Computed properties of Cs4LiAgBi2 (Amm2)

Cs4LiAgBi2 was built from K2AgBi (C2221) by replacing K by Cs, then making a 2 + 2 superlattice of Ag and Li (001) planes.

How was it computed?
The geometry is from PBE (VASP, 520 eV cutoff) under symmetry constraints. Single-point runs followed with the hybrid HSE06@PBE (GPAW). Values from the machine-learned potential PET-MAD-S 1.6 follow a separate relaxation.

Computing times, on virtual CPUs of a shared server
Method | k-points | One run
PBE (VASP) | 4×4×2 | not given
HSE06@PBE (GPAW) | 2×2×1 | 2.8 min on 6 CPUs
PET-MAD-S 1.6 | n/a | under 1 s on 1 CPU
One run is the wall time to compute the 16-atom cell from scratch, at fixed geometry with those k-points, plus any analysis of its bands, orbitals and charges, which differs between methods.

Spin-orbit coupling is left out of the properties listed below, though the crystal holds Bi.

Where are the atoms?
data_Cs4LiAgBi2
_symmetry_space_group_name_H-M 'Amm2'
_symmetry_Int_Tables_number 38
_cell_length_a 14.003
_cell_length_b 11.952
_cell_length_c 8.866
_cell_angle_alpha 90
_cell_angle_beta 90
_cell_angle_gamma 90
loop_
_atom_site_label
_atom_site_fract_x
_atom_site_fract_y
_atom_site_fract_z
Cs1 0.2471 0.1688 0.1502
Cs2 0 0.3341 0.336
Cs3 0.5 0.3315 0.3584
Li1 0.3709 0 0.4989
Ag1 0.1326 0 0.4968
Bi1 0.253 0 0.7501
Bi2 0 0 0.2575
Bi3 0.5 0 0.2614

What does the calculation predict?
Property | Method and value
Band gap (eV) | PBE gives 0.59, HSE06@PBE gives 1.12
Formation energy (eV/atom) | PBE gives −0.387, PET-MAD-S 1.6 gives −0.494
Volume per atom (Å³) | PBE gives 46.37, PET-MAD-S 1.6 gives 44.55
Bulk modulus (GPa) | PET-MAD-S 1.6 gives 12
Harmonic-mean electron mass (m_e) | PBE gives 0.168
Harmonic-mean hole mass (m_e) | PBE gives 3.44

In PBE the gap is nearly direct in this ordered cell; the valence edge is mainly Bi p; the conduction edge is mainly Bi s and Cs s.

What is known of its stability?
At 0 K, PET-MAD-S 1.6 finds no imaginary vibration in a supercell of 64 atoms.